Relaxed structures: WMoSeTe3

One point defect at a time was put into a sheet of WMoSeTe3: W vacancy; Mo-on-W antisite; Te vacancy (site 1 of 3). The perfect cell has 36 atoms. Its lattice was held, and the atoms relaxed.

A neutral W vacancy in a sheet of WMoSeTe3, 36-atom cell, relaxed in r2SCAN:
35
Lattice="10.4837 -6.0556 0 0 12.1112 0 0 0 16.7252" pbc="T T F"
Te 5.291 0.496 6.514
Te 8.771 0.473 6.494
Te 1.713 6.528 6.494
Te 5.193 6.552 6.514
Te 6.961 -2.53 6.585
Te 1.888 0.464 6.556
Te 3.523 3.526 6.585
Te 6.986 3.525 6.581
Te 8.595 6.52 6.556
Te 3.497 9.581 6.581
Te 0 3.407 6.69
Te 0 9.825 6.887
Mo 8.585 -3.629 8.42
W 3.674 -0.533 8.421
W 7.037 -0.472 8.389
Mo 1.898 2.427 8.42
Mo 8.637 2.389 8.394
Mo 5.275 2.481 8.387
W 6.81 5.522 8.421
W 0 5.578 8.389
W 3.447 5.584 8.389
Mo 1.847 8.445 8.394
Mo 5.208 8.536 8.387
Te 0 9.87 9.801
Se 1.9 0.451 9.916
Se 8.584 6.506 9.916
Se 5.342 0.499 9.999
Se 8.769 0.453 10.013
Se 1.715 6.509 10.013
Se 5.142 6.554 9.999
Te 6.94 -2.504 10.229
Te 0 3.428 10.152
Te 6.993 3.515 10.248
Te 3.544 3.551 10.229
Te 3.491 9.571 10.248

A neutral W vacancy in a sheet of WMoSeTe3, 36-atom cell, relaxed in PBEsol:
35
Lattice="10.3023 -5.9467 0 0 11.8934 0 0 0 16.7252" pbc="T T F"
Te 5.184 0.469 6.492
Te 8.612 0.495 6.5
Te 1.69 6.442 6.5
Te 5.119 6.415 6.492
Te 6.876 -2.51 6.594
Te 1.788 0.414 6.572
Te 3.427 3.437 6.594
Te 6.846 3.443 6.552
Te 8.514 6.36 6.572
Te 3.456 9.39 6.552
Te 0 3.381 6.651
Te 0 9.673 6.762
Mo 8.522 -3.565 8.427
W 3.587 -0.545 8.411
W 6.899 -0.453 8.395
Mo 1.78 2.382 8.427
Mo 5.17 2.408 8.384
Mo 8.521 2.423 8.381
W 6.715 5.402 8.411
W 0 5.485 8.392
W 3.403 5.493 8.395
Mo 1.782 8.369 8.381
Mo 5.133 8.355 8.384
Se 1.789 0.389 9.919
Se 8.513 6.335 9.919
Te 0 9.767 9.938
Se 5.22 0.478 10.024
Se 8.615 0.494 10.008
Se 1.687 6.441 10.008
Se 5.082 6.425 10.024
Te 6.844 -2.481 10.223
Te 0 3.414 10.204
Te 6.862 3.433 10.249
Te 3.458 3.466 10.223
Te 3.44 9.379 10.249

A neutral Mo-on-W antisite in a sheet of WMoSeTe3, 36-atom cell, relaxed in r2SCAN:
36
Lattice="10.4837 -6.0556 0 0 12.1112 0 0 0 16.7252" pbc="T T F"
Te 1.746 0.483 6.54
Te 5.243 0.487 6.539
Te 8.738 0.483 6.539
Te 1.746 6.539 6.539
Te 5.241 6.542 6.539
Te 8.738 6.539 6.54
Te 6.987 -2.535 6.6
Te 0 3.515 6.602
Te 3.496 3.52 6.6
Te 6.993 3.523 6.603
Te 0 9.576 6.598
Te 3.491 9.579 6.603
Mo 8.733 -3.586 8.391
W 3.494 -0.484 8.394
W 6.989 -0.489 8.391
Mo 1.751 2.47 8.391
Mo 5.245 2.476 8.39
Mo 8.742 2.474 8.391
W 0 5.562 8.392
W 3.494 5.566 8.391
W 6.99 5.571 8.394
Mo 1.742 8.53 8.391
Mo 5.239 8.531 8.39
Mo 0 11.619 8.387
Se 1.753 0.482 9.976
Se 5.245 0.483 9.975
Se 8.738 0.479 9.975
Se 1.746 6.534 9.975
Se 5.239 6.539 9.975
Se 8.731 6.538 9.976
Te 6.987 -2.535 10.203
Te 0 3.514 10.202
Te 3.497 3.52 10.203
Te 6.993 3.522 10.202
Te 0 9.576 10.203
Te 3.491 9.577 10.202

A neutral Mo-on-W antisite in a sheet of WMoSeTe3, 36-atom cell, relaxed in PBEsol:
36
Lattice="10.3023 -5.9467 0 0 11.8934 0 0 0 16.7252" pbc="T T F"
Te 1.713 0.475 6.529
Te 5.151 0.479 6.528
Te 8.586 0.477 6.527
Te 1.716 6.424 6.527
Te 5.151 6.426 6.528
Te 8.59 6.422 6.529
Te 6.867 -2.492 6.583
Te 0 3.451 6.584
Te 3.435 3.454 6.583
Te 6.87 3.456 6.584
Te 0 9.405 6.583
Te 3.432 9.403 6.584
Mo 8.583 -3.52 8.39
W 3.432 -0.478 8.397
W 6.869 -0.481 8.395
Mo 1.719 2.427 8.39
Mo 5.153 2.432 8.389
Mo 8.589 2.432 8.389
W 0 5.463 8.395
W 3.434 5.465 8.395
W 6.87 5.468 8.397
Mo 1.713 8.379 8.389
Mo 5.149 8.379 8.389
Mo 0 11.411 8.39
Se 1.718 0.475 9.991
Se 5.153 0.478 9.992
Se 8.586 0.475 9.992
Se 1.716 6.422 9.992
Se 5.15 6.424 9.992
Se 8.585 6.422 9.991
Te 6.867 -2.495 10.214
Te 0 3.448 10.213
Te 3.436 3.452 10.214
Te 6.871 3.453 10.213
Te 0 9.405 10.211
Te 3.432 9.4 10.213

A neutral Te vacancy (site 1 of 3) in a sheet of WMoSeTe3, 36-atom cell, relaxed in r2SCAN:
35
Lattice="10.4837 -6.0556 0 0 12.1112 0 0 0 16.7252" pbc="T T F"
Te 5.209 0.465 6.527
Te 5.275 6.521 6.527
Te 6.993 -2.534 6.572
Te 1.672 0.37 6.564
Te 8.789 0.602 6.558
Te 3.49 3.522 6.572
Te 7.105 3.513 6.609
Te 0 3.552 6.592
Te 8.811 6.426 6.564
Te 1.695 6.658 6.558
Te 3.379 9.568 6.609
Mo 8.745 -3.599 8.363
W 3.455 -0.52 8.4
W 6.993 -0.472 8.36
Mo 1.739 2.457 8.363
Mo 5.256 2.471 8.357
W 7.029 5.536 8.4
W 0 5.615 8.397
W 3.491 5.584 8.36
Mo 5.228 8.526 8.357
Mo 8.886 2.579 8.45
Mo 1.598 8.635 8.45
W 0 11.44 8.464
Se 5.236 0.477 9.942
Se 5.248 6.533 9.942
Se 1.702 0.466 9.977
Se 8.724 0.533 9.963
Se 8.782 6.522 9.977
Se 1.759 6.589 9.963
Te 6.987 -2.534 10.159
Te 0 3.525 10.169
Te 3.497 3.522 10.159
Te 7.011 3.486 10.197
Te 3.473 9.542 10.197
Te 0 9.572 10.402

A neutral Te vacancy (site 1 of 3) in a sheet of WMoSeTe3, 36-atom cell, relaxed in PBEsol:
35
Lattice="10.3023 -5.9467 0 0 11.8934 0 0 0 16.7252" pbc="T T F"
Te 1.649 0.377 6.549
Te 5.119 0.459 6.518
Te 8.633 0.585 6.545
Te 8.654 6.323 6.549
Te 5.183 6.405 6.518
Te 1.669 6.532 6.545
Te 6.872 -2.491 6.553
Te 6.973 3.446 6.594
Te 0 3.486 6.579
Te 3.43 3.455 6.553
Te 3.329 9.393 6.594
Mo 8.587 -3.531 8.363
W 3.395 -0.509 8.402
W 6.874 -0.471 8.365
Mo 1.715 2.415 8.363
Mo 5.159 2.431 8.358
Mo 8.726 2.527 8.444
W 6.907 5.437 8.402
W 0 5.513 8.402
W 3.429 5.475 8.365
Mo 5.143 8.378 8.358
Mo 1.576 8.474 8.444
W 0 11.243 8.457
Se 1.67 0.464 9.99
Se 5.146 0.473 9.958
Se 8.571 0.526 9.979
Se 5.156 6.42 9.958
Se 8.633 6.41 9.99
Se 1.731 6.473 9.979
Te 6.866 -2.493 10.177
Te 6.889 3.418 10.205
Te 0 3.455 10.18
Te 3.436 3.453 10.177
Te 3.413 9.365 10.205
Te 0 9.398 10.401
